Relaxed structures: YB6

In YB6, one Y atom in 8 was replaced by Na, V or Nb. All runs used one cell of 56 atoms, in which the atoms and the lattice relaxed.

Na substituting for Y in YB6 (Pm-3m), 1 in 8, relaxed in PBEsol:
{"group": "Pm-3m", "cell": {"a": 8.165}, "sites": [["B", "24m", 0.0999, 0.2504, 0.2504], ["B", "24m", 0.2505, 0.2505, 0.4006], ["Na", "1a", 0, 0, 0], ["Y", "1b", 0.5, 0.5, 0.5], ["Y", "3c", 0, 0.5, 0.5], ["Y", "3d", 0, 0, 0.5]]}

Na substituting for Y in YB6 (Pm-3m), 1 in 8, relaxed in r2SCAN:
{"group": "Pm-3m", "cell": {"a": 8.19}, "sites": [["B", "24m", 0.1, 0.2502, 0.2502], ["B", "24m", 0.2504, 0.2504, 0.4005], ["Na", "1a", 0, 0, 0], ["Y", "1b", 0.5, 0.5, 0.5], ["Y", "3c", 0, 0.5, 0.5], ["Y", "3d", 0, 0, 0.5]]}

Na substituting for Y in YB6 (Pm-3m), 1 in 8, relaxed in HSE06:
{"group": "Pm-3m", "cell": {"a": 8.176}, "sites": [["B", "24m", 0.1002, 0.2502, 0.2502], ["B", "24m", 0.2504, 0.2504, 0.4004], ["Na", "1a", 0, 0, 0], ["Y", "1b", 0.5, 0.5, 0.5], ["Y", "3c", 0, 0.5, 0.5], ["Y", "3d", 0, 0, 0.5]]}

V substituting for Y in YB6 (Pm-3m), 1 in 8, spin-polarized, relaxed in PBEsol:
56
Lattice="8.1452 0 0 0 8.1451 -0.0001 0 -0.0001 8.2006" pbc="T T T"
B 1.952 1.957 0.796
B 6.183 1.957 0.796
B 1.951 6.189 0.796
B 6.184 6.189 0.796
V 8.14 0 1.197
B 3.252 2.033 1.955
B 4.882 2.033 1.955
B 2.027 3.258 1.955
B 6.108 3.258 1.955
B 2.027 4.888 1.955
B 6.107 4.888 1.955
B 3.252 6.113 1.954
B 4.882 6.113 1.954
B 2.033 0.81 2.129
B 6.102 0.81 2.129
B 0.804 2.039 2.129
B 7.33 2.039 2.129
B 0.804 6.107 2.13
B 7.33 6.107 2.13
B 2.033 7.336 2.129
B 6.101 7.336 2.129
B 2.114 2.121 3.267
B 6.02 2.121 3.267
B 2.116 6.025 3.267
B 6.019 6.025 3.267
Y 4.067 0.01 4.04
Y 8.14 4.071 4.038
Y 8.14 0.002 4.303
Y 4.067 4.071 4.309
B 2.091 2.097 4.894
B 6.044 2.097 4.894
B 2.092 6.049 4.894
B 6.043 6.049 4.894
B 2.033 0.814 6.077
B 6.102 0.814 6.077
B 0.809 2.039 6.078
B 7.326 2.039 6.078
B 0.809 6.107 6.076
B 7.326 6.107 6.076
B 2.033 7.331 6.077
B 6.101 7.331 6.077
B 3.258 2.042 6.178
B 4.877 2.042 6.178
B 2.037 3.263 6.179
B 6.098 3.263 6.179
B 2.036 4.883 6.179
B 6.098 4.883 6.179
B 3.258 6.104 6.179
B 4.877 6.104 6.179
B 1.973 1.978 7.361
B 6.162 1.978 7.361
B 1.972 6.168 7.361
B 6.163 6.168 7.361
Y 4.067 0.001 7.978
Y 8.14 4.074 7.977
Y 4.067 4.068 8.193

V substituting for Y in YB6 (Pm-3m), 1 in 8, spin-polarized, relaxed in r2SCAN:
56
Lattice="8.1792 0 0 0 8.1793 -0.0011 0 -0.0011 8.2199" pbc="T T T"
B 1.989 1.995 0.799
B 6.18 1.995 0.799
B 1.989 6.185 0.798
B 6.18 6.185 0.798
V 8.174 0 1.112
B 3.267 2.047 1.986
B 4.901 2.047 1.986
B 2.041 3.273 1.986
B 6.127 3.273 1.986
B 2.042 4.907 1.986
B 6.127 4.907 1.986
B 3.267 6.133 1.986
B 4.901 6.133 1.986
B 2.049 0.816 2.106
B 6.12 0.816 2.106
B 0.81 2.054 2.105
B 7.359 2.054 2.105
B 0.81 6.125 2.105
B 7.359 6.125 2.105
B 2.049 7.364 2.105
B 6.12 7.364 2.105
B 2.094 2.1 3.274
B 6.075 2.1 3.274
B 2.094 6.08 3.274
B 6.075 6.08 3.274
Y 4.084 0.003 4.114
Y 8.174 4.09 4.113
Y 4.084 4.091 4.243
Y 8.174 8.177 4.298
B 2.08 2.085 4.906
B 6.089 2.085 4.906
B 2.08 6.094 4.905
B 6.089 6.094 4.905
B 2.04 0.817 6.114
B 6.129 0.817 6.114
B 0.812 2.045 6.114
B 7.356 2.045 6.114
B 0.812 6.133 6.113
B 7.356 6.133 6.113
B 2.04 7.361 6.113
B 6.129 7.361 6.113
B 3.271 2.049 6.173
B 4.897 2.049 6.173
B 2.044 3.276 6.173
B 6.124 3.276 6.173
B 2.044 4.902 6.173
B 6.124 4.902 6.173
B 3.271 6.13 6.173
B 4.897 6.13 6.173
B 2.002 2.007 7.379
B 6.167 2.007 7.379
B 2.002 6.171 7.378
B 6.167 6.171 7.378
Y 4.084 0.001 8.029
Y 8.174 4.088 8.026
Y 4.084 4.088 8.171

Nb substituting for Y in YB6 (Pm-3m), 1 in 8, relaxed in PBEsol:
56
Lattice="8.1411 0 0 0 8.1936 -0.0039 0 -0.0039 8.1415" pbc="T T T"
Y 0 4.001 -0.003
Y 4.07 4.239 0.006
Nb 0 7.104 0.005
B 2.039 2.154 0.811
B 6.101 2.154 0.811
B 2.031 6.024 0.803
B 6.109 6.024 0.803
B 1.936 0.837 1.929
B 6.204 0.837 1.929
B 1.924 7.393 1.918
B 6.216 7.393 1.918
B 3.257 1.973 2.034
B 4.883 1.973 2.034
B 0.816 2.152 2.035
B 7.325 2.152 2.035
B 0.805 6.024 2.031
B 7.335 6.024 2.031
B 3.256 6.263 2.026
B 4.884 6.263 2.026
B 2.135 3.286 2.133
B 6.005 3.286 2.133
B 2.137 4.916 2.136
B 6.003 4.916 2.136
B 2.04 1.972 3.253
B 6.1 1.972 3.253
B 2.031 6.265 3.254
B 6.109 6.265 3.254
Y 0 0.086 4.001
Y 0 4.237 4.068
Y 4.07 4.537 4.069
Y 4.07 8.177 4.057
B 2.038 1.97 4.879
B 6.102 1.97 4.879
B 2.028 6.264 4.883
B 6.112 6.264 4.883
B 2.138 3.284 6
B 6.002 3.284 6
B 2.139 4.915 6.001
B 6.001 4.915 6.001
B 3.257 1.968 6.098
B 4.883 1.968 6.098
B 0.816 2.154 6.097
B 7.325 2.154 6.097
B 0.806 6.023 6.108
B 7.334 6.023 6.108
B 3.256 6.266 6.108
B 4.885 6.266 6.108
B 1.932 0.836 6.202
B 6.208 0.836 6.202
B 1.921 7.392 6.215
B 6.22 7.392 6.215
B 2.039 2.152 7.32
B 6.102 2.152 7.32
B 2.033 6.022 7.333
B 6.108 6.022 7.333
Y 4.07 0.089 8.136

Nb substituting for Y in YB6 (Pm-3m), 1 in 8, relaxed in HSE06:
56
Lattice="8.1572 0 0 0 8.2064 0 0 -0.0001 8.1576" pbc="T T T"
Y 4.078 0.001 0.001
Y 0 4.069 0.001
Y 4.078 4.3 0.014
Nb 0 7.141 0.01
B 2.04 2.14 0.816
B 6.117 2.14 0.816
B 2.035 6.059 0.806
B 6.121 6.059 0.806
B 1.952 7.409 1.95
B 6.204 7.409 1.95
B 1.962 0.845 1.956
B 6.195 0.845 1.956
B 3.262 2 2.041
B 4.894 2 2.041
B 0.819 2.138 2.037
B 7.337 2.138 2.037
B 0.807 6.058 2.037
B 7.35 6.058 2.037
B 3.263 6.253 2.037
B 4.893 6.253 2.037
B 2.118 3.291 2.116
B 6.039 3.291 2.116
B 2.123 4.926 2.124
B 6.033 4.926 2.124
B 2.045 1.999 3.259
B 6.111 1.999 3.259
B 2.039 6.254 3.263
B 6.118 6.254 3.263
Y 0 8.205 4.034
Y 0 4.3 4.07
Y 4.078 4.459 4.079
Y 4.078 8.149 4.052
B 2.044 1.999 4.892
B 6.112 1.999 4.892
B 2.037 6.256 4.895
B 6.12 6.256 4.895
B 2.12 3.291 6.035
B 6.036 3.291 6.035
B 2.124 4.928 6.033
B 6.032 4.928 6.033
B 3.262 1.998 6.109
B 4.894 1.998 6.109
B 0.819 2.142 6.113
B 7.337 2.142 6.113
B 0.808 6.06 6.12
B 7.349 6.06 6.12
B 3.262 6.257 6.118
B 4.894 6.257 6.118
B 1.958 0.846 6.193
B 6.198 0.846 6.193
B 1.949 7.41 6.205
B 6.207 7.41 6.205
B 2.04 2.14 7.334
B 6.116 2.14 7.334
B 2.037 6.06 7.349
B 6.119 6.06 7.349
